Relaxed structures: Ag3Al5

One point defect at a time was put into Ag3Al5: Al vacancy (site 1 of 5); Al-on-Ag antisite (site 2 of 3); Ag vacancy (site 3 of 3). The perfect cell has 32 atoms. Its lattice was held, and the atoms relaxed.

Ag3Al5 (P4mm), relaxed in PBEsol:
{"group": "P4mm", "cell": {"a": 2.879, "c": 15.609}, "sites": [["Ag", "1a", 0, 0, 0.755], ["Ag", "1a", 0, 0, 0.9966], ["Ag", "1b", 0.5, 0.5, 0.6193], ["Al", "1a", 0, 0, 0.2476], ["Al", "1a", 0, 0, 0.5001], ["Al", "1b", 0.5, 0.5, 0.12], ["Al", "1b", 0.5, 0.5, 0.3735], ["Al", "1b", 0.5, 0.5, 0.8737]]}

A neutral Al vacancy (site 1 of 5) in Ag3Al5 (P4mm), 32-atom cell, relaxed in r2SCAN:
{"group": "I4mm", "cell": {"a": 5.751, "c": 31.511}, "sites": [["Ag", "2a", 0, 0, 0.001], ["Ag", "2a", 0, 0, 0.1248], ["Ag", "2a", 0, 0, 0.5002], ["Ag", "2a", 0, 0, 0.6228], ["Ag", "4b", 0, 0.5, 0.0014], ["Ag", "4b", 0, 0.5, 0.1238], ["Ag", "8c", 0.2479, 0.2479, 0.193], ["Al", "2a", 0, 0, 0.3758], ["Al", "2a", 0, 0, 0.7516], ["Al", "2a", 0, 0, 0.8732], ["Al", "4b", 0, 0.5, 0.2521], ["Al", "4b", 0, 0.5, 0.3755], ["Al", "8c", 0.2454, 0.2454, 0.3121], ["Al", "8c", 0.2474, 0.2474, 0.9374], ["Al", "8c", 0.2491, 0.2491, 0.0632]]}

A neutral Al vacancy (site 1 of 5) in Ag3Al5 (P4mm), 32-atom cell, relaxed in PBEsol:
{"group": "I4mm", "cell": {"a": 5.757, "c": 31.218}, "sites": [["Ag", "2a", 0, 0, 0.0022], ["Ag", "2a", 0, 0, 0.1245], ["Ag", "2a", 0, 0, 0.5011], ["Ag", "2a", 0, 0, 0.6231], ["Ag", "4b", 0, 0.5, 0.0024], ["Ag", "4b", 0, 0.5, 0.1238], ["Ag", "8c", 0.2476, 0.2476, 0.192], ["Al", "2a", 0, 0, 0.3762], ["Al", "2a", 0, 0, 0.7497], ["Al", "2a", 0, 0, 0.8733], ["Al", "4b", 0, 0.5, 0.25], ["Al", "4b", 0, 0.5, 0.3757], ["Al", "8c", 0.245, 0.245, 0.3111], ["Al", "8c", 0.2473, 0.2473, 0.9389], ["Al", "8c", 0.2495, 0.2495, 0.0639]]}

A neutral Al-on-Ag antisite (site 2 of 3) in Ag3Al5 (P4mm), 32-atom cell, relaxed in r2SCAN:
{"group": "I4mm", "cell": {"a": 5.751, "c": 31.511}, "sites": [["Ag", "2a", 0, 0, 0.0007], ["Ag", "2a", 0, 0, 0.5009], ["Ag", "2a", 0, 0, 0.6214], ["Ag", "4b", 0, 0.5, 0.0004], ["Ag", "4b", 0, 0.5, 0.1227], ["Ag", "8c", 0.2494, 0.2494, 0.1907], ["Al", "2a", 0, 0, 0.1274], ["Al", "2a", 0, 0, 0.252], ["Al", "2a", 0, 0, 0.3756], ["Al", "2a", 0, 0, 0.7514], ["Al", "2a", 0, 0, 0.8755], ["Al", "4b", 0, 0.5, 0.2515], ["Al", "4b", 0, 0.5, 0.3755], ["Al", "8c", 0.2463, 0.2463, 0.0632], ["Al", "8c", 0.2496, 0.2496, 0.8138], ["Al", "8c", 0.2498, 0.2498, 0.4381]]}

A neutral Al-on-Ag antisite (site 2 of 3) in Ag3Al5 (P4mm), 32-atom cell, relaxed in PBEsol:
{"group": "I4mm", "cell": {"a": 5.757, "c": 31.218}, "sites": [["Ag", "2a", 0, 0, 0.0017], ["Ag", "2a", 0, 0, 0.502], ["Ag", "2a", 0, 0, 0.6213], ["Ag", "4b", 0, 0.5, 0.0011], ["Ag", "4b", 0, 0.5, 0.1225], ["Ag", "8c", 0.2499, 0.2499, 0.6897], ["Al", "2a", 0, 0, 0.1285], ["Al", "2a", 0, 0, 0.2501], ["Al", "2a", 0, 0, 0.3761], ["Al", "2a", 0, 0, 0.75], ["Al", "2a", 0, 0, 0.8758], ["Al", "4b", 0, 0.5, 0.2498], ["Al", "4b", 0, 0.5, 0.376], ["Al", "8c", 0.2463, 0.2463, 0.0635], ["Al", "8c", 0.2498, 0.2498, 0.8132], ["Al", "8c", 0.25, 0.25, 0.4397]]}

A neutral Ag vacancy (site 3 of 3) in Ag3Al5 (P4mm), 32-atom cell, relaxed in r2SCAN:
{"group": "I4mm", "cell": {"a": 5.751, "c": 31.511}, "sites": [["Ag", "2a", 0, 0, 0.9418], ["Ag", "4b", 0, 0.5, 0.4415], ["Ag", "8c", 0.2493, 0.2493, 0.374], ["Ag", "8c", 0.2496, 0.2496, 0.2514], ["Al", "2a", 0, 0, 0.0616], ["Al", "2a", 0, 0, 0.1889], ["Al", "2a", 0, 0, 0.3142], ["Al", "2a", 0, 0, 0.5634], ["Al", "2a", 0, 0, 0.6882], ["Al", "2a", 0, 0, 0.8129], ["Al", "4b", 0, 0.5, 0.0634], ["Al", "4b", 0, 0.5, 0.1887], ["Al", "4b", 0, 0.5, 0.3136], ["Al", "8c", 0.2455, 0.2455, 0.5], ["Al", "8c", 0.2483, 0.2483, 0.1252]]}

A neutral Ag vacancy (site 3 of 3) in Ag3Al5 (P4mm), 32-atom cell, relaxed in PBEsol:
{"group": "I4mm", "cell": {"a": 5.757, "c": 31.218}, "sites": [["Ag", "2a", 0, 0, 0.9406], ["Ag", "4b", 0, 0.5, 0.4403], ["Ag", "8c", 0.2489, 0.2489, 0.374], ["Ag", "8c", 0.2496, 0.2496, 0.2525], ["Al", "2a", 0, 0, 0.0604], ["Al", "2a", 0, 0, 0.1905], ["Al", "2a", 0, 0, 0.3149], ["Al", "2a", 0, 0, 0.5628], ["Al", "2a", 0, 0, 0.6897], ["Al", "2a", 0, 0, 0.8137], ["Al", "4b", 0, 0.5, 0.0627], ["Al", "4b", 0, 0.5, 0.1902], ["Al", "4b", 0, 0.5, 0.3144], ["Al", "8c", 0.2442, 0.2442, 0.4979], ["Al", "8c", 0.248, 0.248, 0.1256]]}
